Relaxed structures: ZrTa2MoSi2

In ZrTa2MoSi2, a fraction x of the Si atoms was replaced by Ge. Every composition used one cell of 12 atoms with 4 of these sites, and the atoms and the lattice relaxed.

ZrTa2MoSi2 (Fmm2), relaxed in PBEsol (GPAW):
{"group": "Fmm2", "cell": {"a": 5.084, "b": 8.745, "c": 8.699}, "sites": [["Mo", "4a", 0, 0, 0.8271], ["Si", "8b", 0.25, 0.25, 0.2554], ["Ta", "8c", 0, 0.1625, 0.504], ["Zr", "4a", 0, 0, 0.1541]]}

Zr2Ta4Mo2Si3Ge (C2), relaxed in PBEsol (GPAW):
{"group": "C2", "cell": {"a": 8.755, "b": 8.719, "c": 5.121, "beta": 90.01}, "sites": [["Ge", "2b", 0, 0.0053, 0.5], ["Mo", "4c", 0.2461, 0.5776, 0.7545], ["Si", "2a", 0, 0.0058, 0], ["Si", "2a", 0, 0.5044, 0], ["Si", "2b", 0, 0.5059, 0.5], ["Ta", "4c", 0.0878, 0.2567, 0.7519], ["Ta", "4c", 0.0883, 0.7515, 0.2456], ["Zr", "4c", 0.2482, 0.4036, 0.2496]]}

ZrTa2MoSiGe (C2), relaxed in r2SCAN (VASP):
{"group": "C2", "cell": {"a": 5.182, "b": 8.781, "c": 5.118, "beta": 120.36}, "sites": [["Ge", "2b", 0, 0.2543, 0.5], ["Mo", "2a", 0, 0.827, 0], ["Si", "2b", 0, 0.7565, 0.5], ["Ta", "4c", 0.159, 0.5042, 0.3237], ["Zr", "2a", 0, 0.1538, 0]]}

ZrTa2MoSiGe (C2), relaxed in PBEsol (GPAW):
{"group": "C2", "cell": {"a": 5.167, "b": 8.73, "c": 5.083, "beta": 120.5}, "sites": [["Ge", "2b", 0, 0.2545, 0.5], ["Mo", "2a", 0, 0.8277, 0], ["Si", "2b", 0, 0.7565, 0.5], ["Ta", "4c", 0.1587, 0.5042, 0.3224], ["Zr", "2a", 0, 0.1528, 0]]}

Zr2Ta4Mo2SiGe3 (C2), relaxed in PBEsol (GPAW):
{"group": "C2", "cell": {"a": 8.766, "b": 8.743, "c": 5.21, "beta": 90.04}, "sites": [["Ge", "2a", 0, 0.5048, 0], ["Ge", "2b", 0, 0.005, 0.5], ["Ge", "2b", 0, 0.5065, 0.5], ["Mo", "4c", 0.2461, 0.0785, 0.245], ["Si", "2a", 0, 0.0055, 0], ["Ta", "4c", 0.0892, 0.7568, 0.2455], ["Ta", "4c", 0.0897, 0.2517, 0.7519], ["Zr", "4c", 0.2483, 0.9022, 0.7505]]}

ZrTa2MoGe2 (Fmm2), relaxed in r2SCAN (VASP):
{"group": "Fmm2", "cell": {"a": 5.286, "b": 8.836, "c": 8.794}, "sites": [["Ge", "8b", 0.25, 0.25, 0.2555], ["Mo", "4a", 0, 0, 0.8283], ["Ta", "8c", 0, 0.16, 0.5043], ["Zr", "4a", 0, 0, 0.1522]]}

ZrTa2MoGe2 (Fmm2), relaxed in PBEsol (GPAW):
{"group": "Fmm2", "cell": {"a": 5.263, "b": 8.765, "c": 8.745}, "sites": [["Ge", "8b", 0.25, 0.25, 0.2555], ["Mo", "4a", 0, 0, 0.8291], ["Ta", "8c", 0, 0.1595, 0.5043], ["Zr", "4a", 0, 0, 0.1514]]}
